La2GaAlO6 (I4/m)

The starting structure is that of LaAlO3 (I4/mcm), with half of the Al replaced by Ga in one ordered arrangement.

Method
Structure relaxed by PBEsol in the program Quantum ESPRESSO. Relaxed separately: the machine-learned potential SevenNet-l3i5.

Structure
The crystal is tetragonal (I4/m). Its primitive cell in extended XYZ format, in Å:
10
Lattice="-2.6916 2.6916 3.8561 2.6916 -2.6916 3.8561 2.6916 2.6916 -3.8561" pbc="T T T"
O -1.079 1.562 3.856
O 3.77 1.13 0
O 1.13 1.613 0
O 1.562 1.079 3.856
O 0 0 5.749
O 0 0 1.963
Al 0 0 3.856
Ga 0 0 0
La 0 2.692 1.928
La 2.692 0 1.928

Properties
Property | PBEsol | SevenNet-l3i5
Band gap (eV) | 3.49 | n/a
Formation energy (eV/atom) | −3.093 | −2.987
Volume per atom (Å³) | 11.17 | 11.60
Harmonic-mean electron mass (m_e) | 0.607 | n/a
Harmonic-mean hole mass (m_e) | 1.22 | n/a
Highest TO phonon at Γ (cm⁻¹) | n/a | 707

In PBEsol the gap is indirect; the valence edge is mainly O p; the conduction edge is mainly La d. The hybrid HSE06@PBE in the program GPAW has no result, as it didn't converge within the allowed steps.

Stability
At 0 K, PBEsol in the program VASP finds it unstable, with imaginary vibration at the zone centre (down to 63i cm⁻¹).

Computing times, on virtual CPUs of a shared server
Method | k-points | One run
PBEsol (Quantum ESPRESSO) | 6×6×6 | 4.7 min on 8 CPUs
SevenNet-l3i5 | n/a | 1 s on 1 CPU
One run is the wall time to compute the 10-atom cell from scratch, at fixed geometry with those k-points, plus any analysis of its bands, orbitals and charges, which differs between methods.